Relaxed structures: InSb

Films of InSb with (110) faces were cut to different thicknesses. Each has the bulk's composition, and bare surfaces. The in-plane lattice was held at the bulk's, and all atoms relaxed.

The (110) surface of InSb (F-43m), 4.6 Å film, relaxed in LDA:
4
Lattice="6.4503 0 0 0 4.5611 0 0 0 15.2806" pbc="T T F"
Sb 4.588 0 6.185
In 3.475 2.281 7.331
In 0.249 0 7.95
Sb 1.363 2.281 9.096

The (110) surface of InSb (F-43m), 18.2 Å film, relaxed in LDA:
16
Lattice="6.4503 0 0 0 4.5611 0 0 0 28.9643" pbc="T T F"
Sb 4.965 0 6.215
In 3.627 2.281 7.068
In 6.329 0 8.667
Sb 1.499 2.281 8.837
Sb 4.771 0 11.013
In 3.15 2.281 11.111
In 6.374 0 13.299
Sb 1.534 2.281 13.381
Sb 4.759 0 15.583
In 3.149 2.281 15.666
In 6.376 0 17.854
Sb 1.546 2.281 17.951
Sb 4.725 0 20.127
In 3.104 2.281 20.297
In 0.402 0 21.897
Sb 1.74 2.281 22.749
